Computed properties of Sr3Hf3Sb2P4 (P-1)

This crystal was derived from BaHfP2 (R-3m) by replacing 33.3% of the P by Sb in an ordered pattern, then replacing Ba by Sr.

We optimised the atoms and lattice with plane-wave r2SCAN in our DFT code, keeping the symmetry. For comparison we relaxed it with the hybrid HSE06 (our DFT code) and PBEsol (our DFT code).

Computing times, on virtual CPUs of a shared AMD EPYC server
Method | k-points | One run
r2SCAN (our DFT code) | 5×5×4 | 2.9 min on 1 CPU
PBEsol (our DFT code) | 5×5×4 | 1.7 min on 1 CPU
r2SCAN+SOC (our DFT code) | 5×5×4 | 2 min on 6 CPUs
MS0 (VASP) | 5×5×4 | not given
HSE06 (our DFT code) | 5×5×4 | 96 s on 8 CPUs
One run is the wall time to compute the 12-atom cell from scratch, at fixed geometry with those k-points, plus any analysis of its bands, orbitals and charges, which differs between methods.

The formation energy's elemental references include orthorhombic P. HSE06 tends to make a metal's bands too wide and its moments too large, so a GGA is often nearer to measurement. The density of states is a broadened average over interpolated bands, and can be 20% or more from the value at the Fermi level itself.

Formation energy (eV/atom): r2SCAN gives −1.199, HSE06 gives −1.149, PBEsol gives −1.040
Volume per atom (Å³): r2SCAN gives 25.11, HSE06 gives 25.05, PBEsol gives 24.10
Bulk modulus (GPa): HSE06 gives 69, PBEsol gives 71
Density of states within 0.4 eV of E_F (states/eV per atom): r2SCAN gives 0.16, HSE06 gives 0.12, PBEsol gives 0.24
Shear modulus (GPa): HSE06 gives 46, PBEsol gives 42
Debye temperature from elasticity (K): HSE06 gives 301, PBEsol gives 285

It has no band gap in r2SCAN, and the states at the Fermi level are mainly Hf d, Sb p and P p. It has none in HSE06 either.

At 0 K, r2SCAN finds no imaginary vibration at the zone centre.

data_Sr3Hf3Sb2P4
_symmetry_space_group_name_H-M 'P-1'
_symmetry_Int_Tables_number 2
_cell_length_a 6.988
_cell_length_b 7.023
_cell_length_c 7.432
_cell_angle_alpha 99.19
_cell_angle_beta 98.67
_cell_angle_gamma 119.72
loop_
_atom_site_label
_atom_site_fract_x
_atom_site_fract_y
_atom_site_fract_z
P1 0.9365 0.1038 0.2966
Sb1 0.585 0.4318 0.2832
P2 0.2684 0.7593 0.2969
Sr1 0.1383 0.319 0.9953
Sr2 0.5 0 0
Hf1 0.3124 0.1243 0.4986
Hf2 0 0.5 0.5